Relaxed structures: SrZrPd2Sb2

One point defect at a time was put into SrZrPd2Sb2: Zr vacancy; Zr-on-Sb antisite (3-fold site); Sb interstitial. The perfect cell has 24 atoms. Its lattice was held, and the atoms relaxed.

A neutral Zr vacancy in SrZrPd2Sb2 (R3m), 24-atom cell, relaxed in PBEsol (VASP):
{"group": "R3m", "cell": {"a": 9.095, "c": 23.789}, "sites": [["Pd", "3a", 0, 0, 0.2979], ["Pd", "3a", 0, 0, 0.8843], ["Pd", "9b", 0.0016, 0.5008, 0.8858], ["Pd", "9b", 0.1671, 0.3341, 0.6954], ["Sb", "3a", 0, 0, 0.5169], ["Sb", "3a", 0, 0, 0.9992], ["Sb", "9b", 0.1678, 0.3356, 0.3294], ["Sb", "9b", 0.1698, 0.3396, 0.846], ["Sr", "3a", 0, 0, 0.7568], ["Sr", "9b", 0.1766, 0.3533, 0.0883], ["Zr", "9b", 0.1692, 0.3384, 0.5862]]}

A neutral Zr-on-Sb antisite (3-fold site) in SrZrPd2Sb2 (R3m), 24-atom cell, spin-polarized, relaxed in PBEsol (VASP):
{"group": "R3m", "cell": {"a": 9.095, "c": 23.789}, "sites": [["Pd", "3a", 0, 0, 0.3802], ["Pd", "3a", 0, 0, 0.8767], ["Pd", "9b", 0.0039, 0.5019, 0.8569], ["Pd", "9b", 0.1759, 0.3517, 0.7139], ["Sb", "3a", 0, 0, 0.4925], ["Sb", "9b", 0.0103, 0.5051, 0.4963], ["Sb", "9b", 0.1692, 0.3384, 0.3444], ["Sr", "3a", 0, 0, 0.2523], ["Sr", "9b", 0.0227, 0.5113, 0.2518], ["Zr", "3a", 0, 0, 0.7571], ["Zr", "3a", 0, 0, 0.9993], ["Zr", "9b", 0.1677, 0.3355, 0.084]]}

A neutral Sb interstitial in SrZrPd2Sb2 (R3m), 24-atom cell, relaxed in PBEsol (VASP):
{"group": "R3m", "cell": {"a": 9.095, "c": 23.789}, "sites": [["Pd", "3a", 0, 0, 0.3723], ["Pd", "3a", 0, 0, 0.8753], ["Pd", "9b", 0.0097, 0.5049, 0.3458], ["Pd", "9b", 0.1676, 0.3352, 0.209], ["Sb", "3a", 0, 0, 0.4876], ["Sb", "3a", 0, 0, 0.6206], ["Sb", "3a", 0, 0, 0.9874], ["Sb", "9b", 0.032, 0.516, 0.9925], ["Sb", "9b", 0.1695, 0.3389, 0.8353], ["Sr", "3a", 0, 0, 0.7505], ["Sr", "9b", 0.0253, 0.5126, 0.7471], ["Zr", "3a", 0, 0, 0.2474], ["Zr", "9b", 0.1687, 0.3374, 0.5712]]}
